Crystal record: NbSn3S8 (R-3m)

This crystal was modelled from HfSn3S8 (R-3m; itself made from SnS2 by substitution) by replacing Hf by Nb.

How was it computed?
PBE: plane-wave DFT (our DFT code), gave the structure
MACE-MPA-0: machine-learned potential, relaxed for itself
r2SCAN: meta-GGA DFT (our DFT code), relaxed for itself

Computing times, on virtual CPUs of a shared Intel Xeon (Granite Rapids) server
Method | k-points | One run
PBE (our DFT code) | 5×5×5 | 49 s on 1 CPU
r2SCAN (our DFT code) | 5×5×5 | 39 s on 1 CPU
MACE-MPA-0 | n/a | under 1 s on 1 CPU
One run is the wall time to compute the 12-atom cell from scratch, at fixed geometry with those k-points, plus any analysis of its bands, orbitals and charges, which differs between methods.

The density of states is a broadened average over interpolated bands, and can be 20% or more from the value at the Fermi level itself. The orbitals' densities at the program's own Fermi level add up to more than the PBE density of states. Two such values in three are over 10% too low, and some by half. The formation energy's elemental references include the S8 molecule.

Where are the atoms?
The crystal is trigonal (R-3m). Its primitive cell in extended XYZ format, in Å:
12
Lattice="3.7455 2.1625 5.9763 -3.7455 2.1625 5.9763 0 -4.325 5.9763" pbc="T T T"
S 1.974 -1.14 10.525
S 0 2.279 10.525
S -1.974 -1.14 10.525
S 0 0 13.465
S -1.974 1.14 7.404
S 0 -2.279 7.404
S 1.974 1.14 7.404
S 0 0 4.464
Sn -1.873 1.081 2.988
Sn 0 -2.162 2.988
Sn 1.873 1.081 2.988
Nb 0 0 0

What does the calculation predict?
Property | PBE | MACE-MPA-0 | r2SCAN
Formation energy (eV/atom) | −0.482 | −0.511 | −0.621
Volume per atom (Å³) | 24.20 | 23.67 | 23.47
Bulk modulus (GPa) | 35 | 40 | n/a
Density of states within 0.4 eV of E_F (states/eV per atom) | 0.30 | n/a | 0.29
Shear modulus (GPa) | 20 | 22 | n/a
Debye temperature from elasticity (K) | 254 | 266 | n/a
Highest phonon at Γ (cm⁻¹) | 328 | 316 | 342

It has no band gap in PBE, and the states at the Fermi level are mainly Nb d and S p. Local-orbital BLYP in the program SIESTA disagrees on the volume per atom, giving 26.70 Å³.

What is known of its stability?
At 0 K, PBE finds it unstable, with imaginary vibration at the zone centre (down to 61i cm⁻¹).